Crystal record: HfZr2MoN4 (Pmmm)

This crystal was derived from HfZr2NbN4 (Pmmm; itself made from HfN by substitution) by replacing Nb by Mo.

Method
The geometry is from r2SCAN (VASP, 520 eV cutoff) under symmetry constraints. Single-point runs followed with the hybrid HSE06 (VASP). Values from PBEsol (VASP) and the machine-learned potential SevenNet-l3i5 follow a separate relaxation.

Computing times, on virtual CPUs of a shared Intel Xeon server
Method | k-points | One run
r2SCAN (VASP) | 13×9×7 | not given
r2SCAN (GPAW) | 13×9×7 | 7.5 min on 8 CPUs
PBEsol (VASP) | 13×9×7 | not given
rSCAN (VASP) | 13×9×7 | not given
HSE06 (VASP) | 10×8×6 | not given
SevenNet-l3i5 | n/a | under 1 s on 1 CPU
PBEsol+DMFT (w2dynamics) | 12×8×6 | not given
One run is the wall time to compute the 8-atom cell from scratch, at fixed geometry with those k-points, plus any analysis of its bands, orbitals and charges, which differs between methods. HSE06 (VASP) takes its exact exchange from every second k-point along each axis. DMFT's k-points and times are for primitive cells, which can have fewer atoms, and one run covers its bands and all the iterations of its loop.

A machine-learned potential finds that this structure, once disturbed, distorts and gains at least 8 meV per atom. HSE06 tends to make a metal's bands too wide and its moments too large, so a GGA is often nearer to measurement. The density of states is a broadened average over interpolated bands, and can be 20% or more from the value at the Fermi level itself.

Structure
data_HfZr2MoN4
_symmetry_space_group_name_H-M 'Pmmm'
_symmetry_Int_Tables_number 47
_cell_length_a 3.183
_cell_length_b 4.529
_cell_length_c 6.379
_cell_angle_alpha 90
_cell_angle_beta 90
_cell_angle_gamma 90
loop_
_atom_site_label
_atom_site_fract_x
_atom_site_fract_y
_atom_site_fract_z
N1 0 0.5 0.5
N2 0.5 0 0.2378
N3 0 0.5 0
Zr1 0.5 0.5 0.2625
Mo1 0 0 0.5
Hf1 0 0 0

Properties
Formation energy (eV/atom): r2SCAN gives −1.570, PBEsol gives −1.562, SevenNet-l3i5 gives −1.339
Volume per atom (Å³): r2SCAN gives 11.49, PBEsol gives 11.21, SevenNet-l3i5 gives 11.75
Bulk modulus (GPa): SevenNet-l3i5 gives 277
Density of states at E_F (states/eV per atom): r2SCAN gives 0.35, HSE06 gives 0.24, PBEsol gives 0.38

It has no band gap in r2SCAN, and the states at the Fermi level are mainly Mo d and Zr d. It has none in HSE06 either. GAM in the program VASP disagrees on the formation energy, giving −0.657 eV/atom. Dynamical mean-field theory (PBEsol+DMFT in w2dynamics; U = 3.7 eV and J = 0.53 eV on Mo d; a static U of 6 eV on N p) describes the paramagnet at 600 K. Such results depend on U and J, and some true Mott insulators stay metals. The paramagnet is a Fermi liquid. It has a mass enhancement of 1.1 and no large unscreened d moment.

Stability
At 0 K, SevenNet-l3i5 finds it unstable, with imaginary vibration at the zone centre (down to 108i cm⁻¹).